Relaxed structures: Tl3Pb

In Tl3Pb, every Pb atom was replaced by Mg or Ge. Each began in the structure of Tl3Pb, and the atoms and the lattice relaxed within its symmetry.

Tl3Mg (P63/mmc), relaxed in LDA (Quantum ESPRESSO):
{"group": "P6_3/mmc", "cell": {"a": 6.603, "c": 5.339}, "sites": [["Mg", "2d", "1/3", "2/3", 0.75], ["Tl", "6h", 0.1686, 0.3371, 0.25]]}

Tl3Ge (P63/mmc), unstable to distortion according to a learned potential, relaxed in LDA (Quantum ESPRESSO):
{"group": "P6_3/mmc", "cell": {"a": 6.599, "c": 5.3}, "sites": [["Ge", "2d", "1/3", "2/3", 0.75], ["Tl", "6h", 0.171, 0.342, 0.25]]}

Tl3Ge (P63/mmc), held on the lattice of Tl3Pb, relaxed in LDA (Quantum ESPRESSO):
{"group": "P6_3/mmc", "cell": {"a": 6.752, "c": 5.582}, "sites": [["Ge", "2d", "1/3", "2/3", 0.75], ["Tl", "6h", 0.1719, 0.3438, 0.25]]}
